Tetragonal Hf2AgZn2 from first principles

The starting structure is a calculated one from the Alexandria database (agm003028281).

Method
Our DFT code relaxed the cell in r2SCAN, with our DFT code's soft PAW datasets, plane waves to 500 eV, Gaussian smearing of 0.1 eV. That geometry also served for the hybrid HSE06 (our DFT code). A copy was also relaxed with PBEsol (our DFT code) and the machine-learned potential PET-OMat-S.

Computing times, on virtual CPUs of a shared AMD EPYC server
Method | k-points | One run
r2SCAN (our DFT code) | 5×5×8 | 56 s on 1 CPU
r2SCAN (VASP) | 5×5×8 | not given
PBEsol (our DFT code) | 5×5×8 | 35 s on 1 CPU
MS1 (VASP) | 5×5×8 | not given
r2SCAN+rVV10 (our DFT code) | 5×5×8 | 48 s on 1 CPU
HSE06 (our DFT code) | 5×5×8 | 1.7 min on 8 CPUs
PET-OMat-S | n/a | under 1 s on 1 CPU
One run is the wall time to compute the 10-atom cell from scratch, at fixed geometry with those k-points, plus any analysis of its bands, orbitals and charges, which differs between methods.

HSE06 tends to make a metal's bands too wide and its moments too large, so a GGA is often nearer to measurement. The density of states is a broadened average over interpolated bands, and can be 20% or more from the value at the Fermi level itself.

Properties
Formation energy (eV/atom): r2SCAN gives −0.166, PBEsol gives −0.173, PET-OMat-S gives −0.136
Volume per atom (Å³): r2SCAN gives 17.75, PBEsol gives 17.38, PET-OMat-S gives 18.20
Bulk modulus (GPa): PBEsol gives 128, PET-OMat-S gives 108
Density of states at E_F (states/eV per atom): r2SCAN gives 0.57, HSE06 gives 0.45, PBEsol gives 0.62
Shear modulus (GPa): PBEsol gives 60, PET-OMat-S gives 57
Debye temperature from elasticity (K): PBEsol gives 296, PET-OMat-S gives 289
Highest phonon at Γ (cm⁻¹): PBEsol gives 246, PET-OMat-S gives 236

It has no band gap in r2SCAN, and the states at the Fermi level are mainly Hf d. It has none in HSE06 either.

Stability
At 0 K, PBEsol finds no imaginary vibration at the zone centre.

Structure
data_Hf2AgZn2
_symmetry_space_group_name_H-M 'P4/mbm'
_symmetry_Int_Tables_number 127
_cell_length_a 6.702
_cell_length_b 6.702
_cell_length_c 3.952
_cell_angle_alpha 90
_cell_angle_beta 90
_cell_angle_gamma 90
loop_
_atom_site_label
_atom_site_fract_x
_atom_site_fract_y
_atom_site_fract_z
Zn1 0.1308 0.3692 0.5
Ag1 0 0 0.5
Hf1 0.3316 0.1684 0